Computed properties of Ga4Al2As5Sb (Pm)

The starting structure is that of GaAs (F-43m), with 1/3 of the Ga replaced by Al and 1/6 of the As replaced by Sb in one ordered arrangement.

The geometry is from PBEsol (our DFT code, 420 eV cutoff) under symmetry constraints. Single-point runs followed with G0W0@PBEsol (VASP). Values from the machine-learned potential PET-MAD-S 1.6 follow a separate relaxation.

Computing times, on virtual CPUs of a shared Intel Xeon (Granite Rapids) server
Method | k-points | One run
PBEsol (our DFT code) | 4×6×3 | 3 min on 1 CPU
LAK (VASP) | 4×6×3 | not given
HSE06 (our DFT code) | 2×3×2 | 74 s on 8 CPUs
G0W0@PBEsol (VASP) | 2×3×1 | not given
PET-MAD-S 1.6 | n/a | under 1 s on 1 CPU
One run is the wall time to compute the 12-atom cell from scratch, at fixed geometry with those k-points, plus any analysis of its bands, orbitals and charges, which differs between methods.

The G0W0@PBEsol gap is rough, as its k-mesh is coarse.

data_Ga4Al2As5Sb
_symmetry_space_group_name_H-M 'Pm'
_symmetry_Int_Tables_number 6
_cell_length_a 7.035
_cell_length_b 4.067
_cell_length_c 9.95
_cell_angle_alpha 90
_cell_angle_beta 90.08
_cell_angle_gamma 90
loop_
_atom_site_label
_atom_site_fract_x
_atom_site_fract_y
_atom_site_fract_z
Al1 0.9839 0 0.9899
Al2 0.5149 0.5 0.9964
Ga1 0.6668 0 0.3336
Ga2 0.8312 0.5 0.6619
Ga3 0.3358 0 0.6705
Ga4 0.1671 0.5 0.347
As1 0.9971 0 0.7426
As2 0.6651 0 0.0842
As3 0.8307 0.5 0.4161
As4 0.3365 0 0.4235
As5 0.5034 0.5 0.7498
Sb1 0.1675 0.5 0.0846

At 0 K, PBEsol finds no imaginary vibration at the zone centre.

Property | PBEsol | G0W0@PBEsol | PET-MAD-S 1.6
Band gap (eV) | 0.14 | 0.95 | n/a
Formation energy (eV/atom) | −0.286 | n/a | −0.425
Volume per atom (Å³) | 23.72 | n/a | 23.90
Bulk modulus (GPa) | 65 | n/a | 61

The PBEsol gap is so narrow that the bands may be crossed or inverted.